Relaxed structures: Sr3Au4Cu2

In Sr3Au4Cu2, one Cu atom in 6 was replaced by Mn, Zn or Ag. All runs used one cell of 27 atoms, in which the atoms and the lattice relaxed.

Sr3Au4Cu2 (C2/m), relaxed in HSE06:
{"group": "C2/m", "cell": {"a": 11.449, "b": 4.583, "c": 8.986, "beta": 107.52}, "sites": [["Au", "4i", 0.0608, 0, 0.3844], ["Au", "4i", 0.2157, 0.5, 0.0655], ["Cu", "4i", 0.1115, 0.5, 0.2829], ["Sr", "2a", 0, 0, 0], ["Sr", "4i", 0.1653, 0.5, 0.6683]]}

Mn substituting for Cu in Sr3Au4Cu2 (C2/m), 1 in 6, spin-polarized, relaxed in r2SCAN:
27
Lattice="5.7062 -6.8218 0.0335 5.7062 6.8218 0.0335 -2.7405 0 8.5053" pbc="T T T"
Sr 5.67 -2.354 0.074
Sr 11.388 0 0.111
Sr 5.67 2.354 0.074
Au 7.841 0 0.506
Au 2.268 -2.284 0.59
Au 2.268 2.284 0.59
Cu 6.186 0 2.429
Cu 6.25 -4.546 2.508
Cu 6.25 4.546 2.508
Sr 2.976 0 2.767
Sr 8.641 -2.214 2.858
Sr 8.641 2.214 2.858
Au 5.361 -2.272 3.3
Au 5.361 2.272 3.3
Au -0.239 0 3.358
Au 3.292 -2.286 5.234
Au 3.292 2.286 5.234
Au 9.063 0 5.344
Sr 5.845 0 5.666
Sr 5.709 -4.471 5.751
Sr 5.709 4.471 5.751
Cu 2.474 -4.546 6.12
Mn 2.466 0 6.117
Cu 2.474 4.546 6.12
Au 0.656 0 7.942
Au 6.395 -2.248 7.98
Au 6.395 2.248 7.98

Mn substituting for Cu in Sr3Au4Cu2 (C2/m), 1 in 6, spin-polarized, relaxed in PBEsol:
27
Lattice="5.6232 -6.7667 0.0148 5.6232 6.7667 0.0148 -2.7279 0 8.3995" pbc="T T T"
Sr 5.591 -2.33 0.049
Sr 5.591 2.33 0.049
Sr 11.219 0 0.074
Au 7.736 0 0.464
Au 2.248 -2.262 0.564
Au 2.248 2.262 0.564
Cu 6.085 0 2.374
Cu 6.162 -4.508 2.456
Cu 6.162 4.508 2.456
Sr 2.916 0 2.733
Sr 8.506 -2.196 2.791
Sr 8.506 2.196 2.791
Au 5.265 -2.255 3.246
Au 5.265 2.255 3.246
Au -0.252 0 3.323
Au 3.228 -2.254 5.153
Au 8.916 0 5.24
Au 3.228 2.254 5.153
Sr 5.729 0 5.576
Sr 5.614 -4.447 5.653
Sr 5.614 4.447 5.653
Cu 2.413 -4.505 6.025
Mn 2.41 0 6.034
Cu 2.413 4.505 6.025
Au 0.623 0 7.837
Au 6.263 -2.236 7.854
Au 6.263 2.236 7.854

Mn substituting for Cu in Sr3Au4Cu2 (C2/m), 1 in 6, spin-polarized, relaxed in HSE06:
27
Lattice="5.742 -6.9071 -0.0081 5.742 6.9071 -0.0081 -2.8202 0 8.5808" pbc="T T T"
Sr 5.7 -2.39 0.035
Sr 11.46 0 0.039
Sr 5.7 2.39 0.035
Au 7.89 0 0.42
Au 2.296 -2.316 0.558
Au 2.296 2.316 0.558
Cu 6.226 0 2.385
Cu 6.319 -4.604 2.5
Cu 6.319 4.604 2.5
Sr 2.998 0 2.733
Sr 8.689 -2.232 2.804
Sr 8.689 2.232 2.804
Au 5.366 -2.301 3.298
Au 5.366 2.301 3.298
Au -0.236 0 3.441
Au 3.262 -2.315 5.207
Au 3.262 2.315 5.207
Au 9.101 0 5.303
Sr 5.84 0 5.66
Sr 5.681 -4.502 5.766
Sr 5.681 4.502 5.766
Cu 2.42 -4.605 6.149
Mn 2.387 0 6.107
Cu 2.42 4.605 6.149
Au 6.356 -2.27 8.007
Au 0.575 0 7.992
Au 6.356 2.27 8.007

Zn substituting for Cu in Sr3Au4Cu2 (C2/m), 1 in 6, relaxed in r2SCAN:
27
Lattice="5.6923 -6.8108 0.04 5.6923 6.8108 0.04 -2.7241 0 8.4979" pbc="T T T"
Sr 5.675 -2.31 0.059
Sr 11.374 0 0.1
Sr 5.675 2.31 0.059
Au 2.258 -2.269 0.594
Au 7.905 0 0.595
Au 2.258 2.269 0.594
Cu 6.172 0 2.444
Cu 6.207 -4.541 2.487
Cu 6.207 4.541 2.487
Sr 2.921 -4.563 2.843
Sr 2.941 0 2.806
Sr 2.921 4.563 2.843
Au 5.351 -2.273 3.299
Au -0.301 0 3.299
Au 5.351 2.273 3.299
Au 3.3 -2.268 5.264
Au 9.027 0 5.338
Au 3.3 2.268 5.264
Sr 5.724 -4.499 5.74
Sr 5.795 0 5.695
Sr 5.724 4.499 5.74
Cu 2.481 -4.539 6.119
Zn 2.472 0 6.112
Cu 2.481 4.539 6.119
Au 0.7 0 7.934
Au 6.388 -2.256 7.98
Au 6.388 2.256 7.98

Zn substituting for Cu in Sr3Au4Cu2 (C2/m), 1 in 6, relaxed in PBEsol:
27
Lattice="5.6139 -6.7649 0.0105 5.6139 6.7649 0.0105 -2.7299 0 8.3999" pbc="T T T"
Sr 5.592 -2.3 0.029
Sr 11.215 0 0.047
Sr 5.592 2.3 0.029
Au 7.789 0 0.524
Au 2.236 -2.259 0.568
Au 2.236 2.259 0.568
Cu 6.129 -4.512 2.435
Cu 6.077 0 2.375
Cu 6.129 4.512 2.435
Sr 2.893 0 2.749
Sr 2.87 -4.541 2.787
Sr 2.87 4.541 2.787
Au 5.258 -2.258 3.235
Au 5.258 2.258 3.235
Au -0.305 0 3.279
Au 3.227 -2.254 5.161
Au 8.889 0 5.221
Au 3.227 2.254 5.161
Sr 5.613 -4.463 5.642
Sr 5.689 0 5.586
Sr 5.613 4.463 5.642
Cu 2.407 -4.51 6.025
Zn 2.397 0 6.02
Cu 2.407 4.51 6.025
Au 6.245 -2.238 7.848
Au 0.63 0 7.834
Au 6.245 2.238 7.848

Zn substituting for Cu in Sr3Au4Cu2 (C2/m), 1 in 6, relaxed in HSE06:
27
Lattice="5.7306 -6.8884 0.011 5.7306 6.8884 0.011 -2.7862 0 8.5684" pbc="T T T"
Sr 5.714 -2.339 0.032
Sr 11.451 0 0.043
Sr 5.714 2.339 0.032
Au 7.966 0 0.529
Au 2.29 -2.293 0.566
Au 2.29 2.293 0.566
Cu 6.218 0 2.421
Cu 6.261 -4.593 2.471
Cu 6.261 4.593 2.471
Sr 2.929 -4.617 2.838
Sr 2.952 0 2.797
Sr 2.929 4.617 2.838
Au 5.361 -2.3 3.313
Au -0.322 0 3.349
Au 5.361 2.3 3.313
Au 3.295 -2.282 5.263
Au 9.07 0 5.313
Au 3.295 2.282 5.263
Sr 5.805 0 5.71
Sr 5.725 -4.544 5.759
Sr 5.725 4.544 5.759
Zn 2.433 0 6.142
Cu 2.45 -4.588 6.151
Cu 2.45 4.588 6.151
Au 6.373 -2.283 8.021
Au 0.652 0 7.994
Au 6.373 2.283 8.021

Ag substituting for Cu in Sr3Au4Cu2 (C2/m), 1 in 6, relaxed in r2SCAN:
27
Lattice="5.693 -6.8479 0.0293 5.693 6.8479 0.0293 -2.7405 0 8.5061" pbc="T T T"
Sr 5.664 -2.311 0.031
Sr 5.664 2.311 0.031
Sr 11.369 0 0.086
Au 2.243 -2.328 0.605
Au 7.901 0 0.568
Au 2.243 2.328 0.605
Cu 6.162 0 2.417
Cu 6.188 -4.569 2.481
Cu 6.188 4.569 2.481
Sr 2.924 0 2.827
Sr 8.608 -2.24 2.86
Sr 8.608 2.24 2.86
Au 5.365 -2.275 3.265
Au -0.309 0 3.29
Au 5.365 2.275 3.265
Au 3.349 -2.426 5.217
Au 3.349 2.426 5.217
Au 9.039 0 5.315
Sr 5.75 -4.551 5.733
Sr 5.778 0 5.681
Sr 5.75 4.551 5.733
Cu 2.456 -4.611 6.141
Ag 2.492 0 6.116
Cu 2.456 4.611 6.141
Au 6.362 -2.266 7.97
Au 0.58 0 8.047
Au 6.362 2.266 7.97

Ag substituting for Cu in Sr3Au4Cu2 (C2/m), 1 in 6, relaxed in PBEsol:
27
Lattice="5.6151 -6.7983 0.0031 5.6151 6.7983 0.0031 -2.7416 0 8.4086" pbc="T T T"
Sr 5.583 -2.299 0.004
Sr 11.209 0 0.038
Sr 5.583 2.299 0.004
Au 7.789 0 0.505
Au 2.221 -2.31 0.579
Au 2.221 2.31 0.579
Cu 6.108 -4.537 2.428
Cu 6.067 0 2.35
Cu 6.108 4.537 2.428
Sr 8.48 -2.218 2.782
Sr 2.874 0 2.779
Sr 8.48 2.218 2.782
Au 5.274 -2.26 3.205
Au 5.274 2.26 3.205
Au -0.318 0 3.264
Au 3.279 -2.402 5.126
Au 3.279 2.402 5.126
Au 8.902 0 5.205
Sr 5.645 -4.517 5.635
Sr 5.674 0 5.577
Sr 5.645 4.517 5.635
Ag 2.429 0 6.034
Cu 2.388 -4.577 6.05
Cu 2.388 4.577 6.05
Au 6.223 -2.249 7.842
Au 6.223 2.249 7.842
Au 0.525 0 7.942

Ag substituting for Cu in Sr3Au4Cu2 (C2/m), 1 in 6, relaxed in HSE06:
27
Lattice="5.7333 -6.922 0.0124 5.7333 6.922 0.0124 -2.7855 0 8.5774" pbc="T T T"
Sr 5.708 -2.336 0.017
Sr 5.708 2.336 0.017
Sr 11.449 0 0.052
Au 7.978 0 0.531
Au 2.279 -2.347 0.581
Au 2.279 2.347 0.581
Cu 6.213 0 2.412
Cu 6.243 -4.619 2.474
Cu 6.243 4.619 2.474
Sr 2.937 0 2.834
Sr 8.661 -2.266 2.85
Sr 8.661 2.266 2.85
Au 5.383 -2.3 3.291
Au -0.331 0 3.331
Au 5.383 2.3 3.291
Au 3.356 -2.436 5.234
Au 3.356 2.436 5.234
Au 9.091 0 5.313
Sr 5.798 0 5.716
Sr 5.766 -4.598 5.764
Sr 5.766 4.598 5.764
Cu 2.443 -4.654 6.181
Ag 2.474 0 6.159
Cu 2.443 4.654 6.181
Au 6.368 -2.293 8.029
Au 6.368 2.293 8.029
Au 0.551 0 8.11
